Relaxed structures: SrHfO3

In SrHfO3, one Sr atom in 8 (4-fold site) was replaced by Rh or Ir. All runs used one cell of 40 atoms, in which the atoms and the lattice relaxed.

Rh substituting for Sr (4-fold site) in SrHfO3 (Cmcm), 1 in 8, spin-polarized, relaxed in HSE06:
{"group": "Imm2", "cell": {"a": 8.104, "b": 16.342, "c": 8.137}, "sites": [["Hf", "8e", 0.2495, 0.3764, 0.7546], ["Hf", "8e", 0.25, 0.3748, 0.2446], ["O", "4c", 0.1946, 0, 0.7116], ["O", "4c", 0.2009, 0.5, 0.7561], ["O", "4d", 0, 0.0986, 0.3125], ["O", "4d", 0, 0.1509, 0.7209], ["O", "4d", 0, 0.3555, 0.7096], ["O", "4d", 0, 0.3998, 0.2883], ["O", "8e", 0.1983, 0.3674, 0], ["O", "8e", 0.2034, 0.2494, 0.2538], ["O", "8e", 0.2099, 0.1184, 0.0002], ["Rh", "2a", 0, 0, 0.5066], ["Sr", "2a", 0, 0, 0.9947], ["Sr", "2b", 0, 0.5, 0.0113], ["Sr", "2b", 0, 0.5, 0.5192], ["Sr", "4d", 0, 0.2479, 0.9892], ["Sr", "4d", 0, 0.2506, 0.4894]]}

Rh substituting for Sr (4-fold site) in SrHfO3 (Cmcm), 1 in 8, spin-polarized, relaxed in PBEsol:
{"group": "Imm2", "cell": {"a": 8.062, "b": 16.272, "c": 8.107}, "sites": [["Hf", "8e", 0.2494, 0.3766, 0.7549], ["Hf", "8e", 0.25, 0.1253, 0.7439], ["O", "4c", 0.1919, 0, 0.7113], ["O", "4c", 0.198, 0.5, 0.7562], ["O", "4d", 0, 0.0978, 0.3155], ["O", "4d", 0, 0.1526, 0.7218], ["O", "4d", 0, 0.3547, 0.7088], ["O", "4d", 0, 0.4006, 0.2892], ["O", "8e", 0.1955, 0.3671, 0], ["O", "8e", 0.2013, 0.2493, 0.2533], ["O", "8e", 0.2093, 0.1181, 0.0002], ["Rh", "2a", 0, 0, 0.5065], ["Sr", "2a", 0, 0, 0.9921], ["Sr", "2b", 0, 0.5, 0.0116], ["Sr", "2b", 0, 0.5, 0.5194], ["Sr", "4d", 0, 0.2474, 0.9892], ["Sr", "4d", 0, 0.2509, 0.4888]]}

Rh substituting for Sr (4-fold site) in SrHfO3 (Cmcm), 1 in 8, spin-polarized, relaxed in r2SCAN:
{"group": "Imm2", "cell": {"a": 8.101, "b": 16.345, "c": 8.14}, "sites": [["Hf", "8e", 0.2494, 0.3764, 0.2453], ["Hf", "8e", 0.2499, 0.1252, 0.2556], ["O", "4c", 0.1949, 0, 0.2872], ["O", "4c", 0.2012, 0.5, 0.2439], ["O", "4d", 0, 0.0987, 0.6885], ["O", "4d", 0, 0.1508, 0.2789], ["O", "4d", 0, 0.3556, 0.2898], ["O", "4d", 0, 0.3996, 0.7121], ["O", "8e", 0.1984, 0.3674, 0], ["O", "8e", 0.2036, 0.2493, 0.7467], ["O", "8e", 0.2106, 0.1186, 0.9998], ["Rh", "2a", 0, 0, 0.4935], ["Sr", "2a", 0, 0, 0.0039], ["Sr", "2b", 0, 0.5, 0.4812], ["Sr", "2b", 0, 0.5, 0.9883], ["Sr", "4d", 0, 0.2476, 0.0108], ["Sr", "4d", 0, 0.2508, 0.5106]]}

Ir substituting for Sr (4-fold site) in SrHfO3 (Cmcm), 1 in 8, spin-polarized, relaxed in HSE06:
{"group": "Imm2", "cell": {"a": 8.105, "b": 16.331, "c": 8.143}, "sites": [["Hf", "8e", 0.2486, 0.3767, 0.7548], ["Hf", "8e", 0.2493, 0.1256, 0.7443], ["Ir", "2a", 0, 0, 0.5061], ["O", "4c", 0.1906, 0, 0.7138], ["O", "4c", 0.1979, 0.5, 0.7547], ["O", "4d", 0, 0.0963, 0.3093], ["O", "4d", 0, 0.153, 0.7233], ["O", "4d", 0, 0.3551, 0.7101], ["O", "4d", 0, 0.4001, 0.2865], ["O", "8e", 0.1983, 0.367, 0], ["O", "8e", 0.202, 0.2491, 0.2539], ["O", "8e", 0.2113, 0.1186, 0.0002], ["Sr", "2a", 0, 0, 0.9971], ["Sr", "2b", 0, 0.5, 0.0113], ["Sr", "2b", 0, 0.5, 0.5175], ["Sr", "4d", 0, 0.2477, 0.9904], ["Sr", "4d", 0, 0.2513, 0.4894]]}

Ir substituting for Sr (4-fold site) in SrHfO3 (Cmcm), 1 in 8, spin-polarized, relaxed in PBEsol:
{"group": "Imm2", "cell": {"a": 8.061, "b": 16.254, "c": 8.116}, "sites": [["Hf", "8e", 0.2484, 0.3768, 0.2449], ["Hf", "8e", 0.2489, 0.1256, 0.2564], ["Ir", "2a", 0, 0, 0.4937], ["O", "4c", 0.1865, 0, 0.2859], ["O", "4c", 0.1946, 0.5, 0.2455], ["O", "4d", 0, 0.0945, 0.6891], ["O", "4d", 0, 0.1551, 0.2757], ["O", "4d", 0, 0.3542, 0.2905], ["O", "4d", 0, 0.401, 0.7131], ["O", "8e", 0.1959, 0.3667, 0], ["O", "8e", 0.1997, 0.249, 0.7466], ["O", "8e", 0.211, 0.1184, 0.9999], ["Sr", "2a", 0, 0, 0.0032], ["Sr", "2b", 0, 0.5, 0.4827], ["Sr", "2b", 0, 0.5, 0.9886], ["Sr", "4d", 0, 0.2473, 0.0093], ["Sr", "4d", 0, 0.2517, 0.5112]]}

Ir substituting for Sr (4-fold site) in SrHfO3 (Cmcm), 1 in 8, spin-polarized, relaxed in r2SCAN:
{"group": "Imm2", "cell": {"a": 8.101, "b": 16.328, "c": 8.149}, "sites": [["Hf", "8e", 0.2484, 0.3767, 0.7549], ["Hf", "8e", 0.2492, 0.1256, 0.7442], ["Ir", "2a", 0, 0, 0.5062], ["O", "4c", 0.1902, 0, 0.7148], ["O", "4c", 0.1976, 0.5, 0.7549], ["O", "4d", 0, 0.0958, 0.3073], ["O", "4d", 0, 0.1532, 0.7241], ["O", "4d", 0, 0.3549, 0.711], ["O", "4d", 0, 0.4001, 0.2858], ["O", "8e", 0.1988, 0.3669, 0], ["O", "8e", 0.2019, 0.249, 0.2534], ["O", "8e", 0.2125, 0.1187, 0.0002], ["Sr", "2a", 0, 0, 0.999], ["Sr", "2b", 0, 0.5, 0.0117], ["Sr", "2b", 0, 0.5, 0.517], ["Sr", "4d", 0, 0.2475, 0.9905], ["Sr", "4d", 0, 0.2513, 0.4895]]}
